Relaxed structures: Sb4S3Te3

In Sb4S3Te3, one Te atom in 9 (site 3 of 3) was replaced by Cl, Br or Bi. All runs used one cell of 30 atoms, in which the atoms and the lattice relaxed.

Sb4S3Te3 (P1), relaxed in PBE+D3(BJ) (VASP):
30
Lattice="0.8285 4.0693 -6.9955 -9.6838 -2.0322 0.0601 -0.8346 8.1532 7.0032" pbc="T T T"
S -8.781 2.04 -6.913
Sb -1.045 4.069 -4.858
S -6.066 2.043 -4.221
S -9.238 4.075 -3.433
Te -3.141 4.071 -2.768
Te -3.144 8.145 -2.765
Sb -7.672 2.042 -2.138
Sb -7.674 6.116 -2.136
Sb -1.526 2.033 -1.357
Sb -1.528 6.107 -1.354
Sb -1.53 10.181 -1.352
Te -6.065 0.006 -0.712
Te -6.067 4.08 -0.709
Te -6.069 8.154 -0.707
S -9.612 2.044 0.085
S -9.614 6.119 0.088
Te -3.549 2.035 0.809
Te -3.551 6.109 0.811
Te -3.553 10.183 0.814
Sb -8.131 0.01 1.479
Sb -8.133 4.084 1.482
Sb -8.135 8.158 1.485
Sb -1.875 4.073 2.14
Sb -1.877 8.148 2.143
S -6.897 2.047 2.777
S -6.899 6.122 2.78
S -10.068 4.08 3.565
S -10.07 8.154 3.568
Te -3.974 8.15 4.233
Sb -8.504 6.121 4.862

Cl substituting for Te (site 3 of 3) in Sb4S3Te3 (P1), 1 in 9, relaxed in PBE+D3(BJ) (VASP):
30
Lattice="0.7842 4.0727 -7.0195 -9.5697 -2.0267 0.0152 -0.8199 8.2626 7.0836" pbc="T T T"
Sb -1.083 4.106 -4.887
S -6.048 1.964 -4.33
S -9.146 4.146 -3.463
S -9.168 0.025 -3.449
Cl -2.971 4.033 -2.816
Te -3.147 8.208 -2.715
Sb -7.59 2.059 -2.184
Sb -7.599 6.155 -2.191
Sb -1.5 2.02 -1.29
Sb -1.485 6.225 -1.28
Sb -1.552 10.265 -1.321
Te -5.954 4.123 -0.823
Te -6.016 0.009 -0.746
Te -6.069 8.256 -0.685
S -0.058 8.004 -0.091
S -0.13 0.189 0.055
S -9.408 2.106 0.127
Te -3.564 2.075 0.843
Te -3.545 6.202 0.88
Te -3.523 10.286 0.87
Sb -7.986 4.044 1.434
Sb -8.024 0.094 1.469
Sb -8.049 8.265 1.558
Sb -1.886 4.136 2.192
Sb -1.855 8.23 2.215
S -6.75 2.112 2.756
S -6.857 6.329 2.8
S -9.942 4.137 3.521
Te -3.901 8.266 4.321
Sb -8.418 6.232 4.861

Br substituting for Te (site 3 of 3) in Sb4S3Te3 (P1), 1 in 9, relaxed in PBE+D3(BJ) (VASP):
30
Lattice="0.8067 4.085 -7.0245 -9.6005 -2.0357 0.0419 -0.8352 8.2695 7.0792" pbc="T T T"
Sb -1.041 4.112 -4.916
S -6.058 1.97 -4.297
S -9.176 0.015 -3.438
S -9.157 4.15 -3.448
Br -3.115 4.068 -2.83
Te -3.132 8.223 -2.723
Sb -7.612 2.057 -2.16
Sb -7.619 6.168 -2.164
Sb -1.481 2.008 -1.296
Sb -1.47 6.25 -1.278
Sb -1.535 10.277 -1.335
Te -6.005 4.125 -0.762
Te -6.035 0.009 -0.722
Te -6.077 8.265 -0.67
S -0.044 8.039 -0.081
S -0.106 0.172 0.042
S -9.445 2.095 0.15
Te -3.543 2.071 0.827
Te -3.537 6.205 0.868
Te -3.513 10.299 0.854
Sb -8.048 0.092 1.499
Sb -8.036 4.048 1.466
Sb -8.063 8.271 1.578
Sb -1.882 4.137 2.191
Sb -1.861 8.241 2.211
S -6.794 2.112 2.785
S -6.882 6.322 2.816
S -9.985 4.135 3.563
Te -3.911 8.266 4.316
Sb -8.441 6.233 4.88

Bi substituting for Te (site 3 of 3) in Sb4S3Te3 (P1), 1 in 9, relaxed in PBE+D3(BJ) (VASP):
30
Lattice="0.8497 4.0478 -6.9833 -9.6388 -2.0322 0.0882 -0.8568 8.1817 7.033" pbc="T T T"
Sb -7.266 4.028 -5.461
Sb -1.09 4.053 -4.794
S -5.961 2.161 -4.104
S -9.152 4.065 -3.407
Bi -3.368 4.077 -2.819
Te -3.121 8.167 -2.767
Sb -7.605 2.044 -2.103
Sb -7.599 6.101 -2.072
Sb -1.608 2.113 -1.396
Sb -1.622 6.057 -1.385
Sb -1.538 10.198 -1.331
Te -5.999 -0.012 -0.693
Te -5.986 8.128 -0.677
Te -6.005 4.067 -0.616
S -9.616 2.02 0.105
S -9.488 6.254 0.232
S -9.461 10.086 0.185
Te -3.525 2.039 0.811
Te -3.533 6.137 0.83
Te -3.543 10.206 0.838
Sb -8.105 8.158 1.513
Sb -8.094 4.119 1.59
Sb -1.84 4.083 2.125
Sb -1.884 8.187 2.187
S -6.868 2.043 2.835
S -6.837 5.987 2.864
S -10.01 4.092 3.622
S -9.99 8.166 3.588
Te -4.007 8.177 4.249
Sb -8.467 6.116 4.941
